Relaxed structures: Ti4O5

Films of Ti4O5 with (100) faces were cut to different thicknesses. Each has the bulk's composition, and bare surfaces. The in-plane lattice was held at the bulk's, and all atoms relaxed.

Ti4O5 (I4/m), relaxed in PBE:
{"group": "I4/m", "cell": {"a": 6.632, "c": 4.171}, "sites": [["O", "2b", 0, 0, 0.5], ["O", "8h", 0.092, 0.3097, 0], ["Ti", "8h", 0.1078, 0.2836, 0.5]]}

Ti4O5 (I4/m), relaxed in r2SCAN+D3(BJ)-ATM:
{"group": "I4/m", "cell": {"a": 6.578, "c": 4.135}, "sites": [["O", "2b", 0, 0, 0.5], ["O", "8h", 0.0914, 0.3098, 0], ["Ti", "8h", 0.1084, 0.2836, 0.5]]}

The (100) surface of Ti4O5 (I4/m), 6.6 Å film, relaxed in PBE:
18
Lattice="4.1709 0 0 0 6.6323 0 0 0 19.1881" pbc="T T F"
O 0 6.156 6.636
Ti 2.085 6.169 6.902
O 2.085 1.481 7.099
Ti 0 1.536 7.443
O 0 3.356 7.989
Ti 0 5.209 8.516
O 2.085 5.2 8.658
Ti 2.085 0.649 9.14
O 0 0.671 9.243
O 2.085 2.645 9.945
Ti 0 2.667 10.048
O 0 4.748 10.53
Ti 2.085 4.74 10.672
O 2.085 6.593 11.199
Ti 2.085 1.78 11.745
O 0 1.835 12.089
Ti 0 3.779 12.286
O 2.085 3.792 12.552

The (100) surface of Ti4O5 (I4/m), 6.6 Å film, relaxed in r2SCAN+D3(BJ)-ATM:
18
Lattice="4.1347 0 0 0 6.5784 0 0 0 19.1881" pbc="T T F"
O 0 6.109 6.651
Ti 2.067 6.106 6.908
O 2.067 1.477 7.086
Ti 0 1.544 7.428
O 0 3.319 8.032
Ti 0 5.197 8.526
O 2.067 5.139 8.666
Ti 2.067 0.633 9.094
O 0 0.693 9.227
O 2.067 2.596 9.961
Ti 0 2.656 10.094
O 0 4.729 10.522
Ti 2.067 4.671 10.663
O 2.067 6.548 11.156
Ti 2.067 1.745 11.76
O 0 1.812 12.102
Ti 0 3.762 12.28
O 2.067 3.758 12.537

The (100) surface of Ti4O5 (I4/m), 9.9 Å film, relaxed in PBE:
27
Lattice="4.1709 0 0 0 6.6323 0 0 0 22.5046" pbc="T T F"
O 0 6.199 6.667
Ti 2.085 6.211 6.891
O 2.085 1.5 7.095
Ti 0 1.613 7.457
O 0 3.459 7.891
Ti 0 5.239 8.603
O 2.085 5.264 8.59
Ti 2.085 0.704 9.177
O 0 0.631 9.291
Ti 0 2.663 9.756
O 2.085 2.676 10.045
Ti 2.085 4.796 10.523
O 0 4.59 10.622
O 2.085 0 11.252
O 0 2.042 11.883
Ti 2.085 1.836 11.981
O 2.085 3.956 12.459
Ti 0 3.97 12.749
O 0 6.001 13.214
Ti 2.085 5.928 13.327
Ti 0 1.393 13.901
O 2.085 1.369 13.914
O 0 3.174 14.613
Ti 0 5.019 15.048
O 2.085 5.132 15.41
Ti 2.085 0.421 15.613
O 0 0.433 15.838

The (100) surface of Ti4O5 (I4/m), 9.9 Å film, relaxed in r2SCAN+D3(BJ)-ATM:
27
Lattice="4.1347 0 0 0 6.5784 0 0 0 22.5046" pbc="T T F"
O 0 6.168 6.721
Ti 2.067 6.174 6.934
O 2.067 1.513 7.132
Ti 0 1.633 7.493
O 0 3.467 7.929
Ti 0 5.227 8.638
O 2.067 5.23 8.63
Ti 2.067 0.713 9.183
O 0 0.62 9.321
Ti 0 2.631 9.765
O 2.067 2.667 10.053
Ti 2.067 4.755 10.539
O 0 4.555 10.629
O 2.067 0 11.252
O 0 2.024 11.876
Ti 2.067 1.824 11.966
O 2.067 3.911 12.452
Ti 0 3.947 12.739
O 0 5.958 13.184
Ti 2.067 5.865 13.322
O 2.067 1.349 13.875
Ti 0 1.351 13.867
O 0 3.112 14.576
Ti 0 4.945 15.012
O 2.067 5.066 15.373
Ti 2.067 0.404 15.571
O 0 0.411 15.783

The (100) surface of Ti4O5 (I4/m), 13.3 Å film, relaxed in PBE:
36
Lattice="4.1709 0 0 0 6.6323 0 0 0 25.821" pbc="T T F"
O 0 6.203 6.657
Ti 2.085 6.232 6.894
O 2.085 1.531 7.044
Ti 0 1.623 7.431
O 0 3.483 7.888
Ti 0 5.272 8.56
O 2.085 5.3 8.658
Ti 2.085 0.758 9.136
O 0 0.646 9.283
Ti 0 2.663 9.736
O 2.085 2.719 10.033
O 0 4.602 10.592
Ti 2.085 4.825 10.667
O 2.085 0.072 11.204
O 0 2.071 11.847
Ti 2.085 1.866 12.005
O 2.085 3.902 12.545
Ti 0 4.024 12.69
Ti 2.085 5.925 13.131
O 0 6.046 13.276
Ti 0 1.45 13.816
O 2.085 1.246 13.974
O 0 3.244 14.617
Ti 0 5.123 15.155
O 2.085 5.347 15.229
O 0 0.597 15.788
Ti 2.085 0.653 16.085
O 2.085 2.67 16.538
Ti 0 2.558 16.685
O 0 4.648 17.163
Ti 2.085 4.677 17.261
O 2.085 6.466 17.933
Ti 2.085 1.693 18.39
O 0 1.785 18.777
Ti 0 3.717 18.927
O 2.085 3.746 19.164

The (100) surface of Ti4O5 (I4/m), 13.3 Å film, relaxed in r2SCAN+D3(BJ)-ATM:
36
Lattice="4.1347 0 0 0 6.5784 0 0 0 25.821" pbc="T T F"
O 0 6.186 6.735
Ti 2.067 6.201 6.948
O 2.067 1.555 7.094
Ti 0 1.659 7.472
O 0 3.501 7.931
Ti 0 5.26 8.617
O 2.067 5.274 8.714
Ti 2.067 0.771 9.147
O 0 0.649 9.314
Ti 0 2.649 9.755
O 2.067 2.709 10.059
O 0 4.567 10.623
Ti 2.067 4.793 10.715
O 2.067 0.092 11.209
O 0 2.063 11.859
Ti 2.067 1.858 12.012
O 2.067 3.853 12.566
Ti 0 4 12.712
Ti 2.067 5.868 13.11
O 0 6.015 13.255
Ti 0 1.431 13.809
O 2.067 1.226 13.962
O 0 3.197 14.612
Ti 0 5.074 15.106
O 2.067 5.301 15.198
O 0 0.58 15.762
Ti 2.067 0.641 16.066
O 2.067 2.64 16.507
Ti 0 2.518 16.674
O 0 4.594 17.107
Ti 2.067 4.608 17.204
O 2.067 6.366 17.89
Ti 2.067 1.63 18.349
O 0 1.734 18.727
Ti 0 3.667 18.873
O 2.067 3.682 19.086
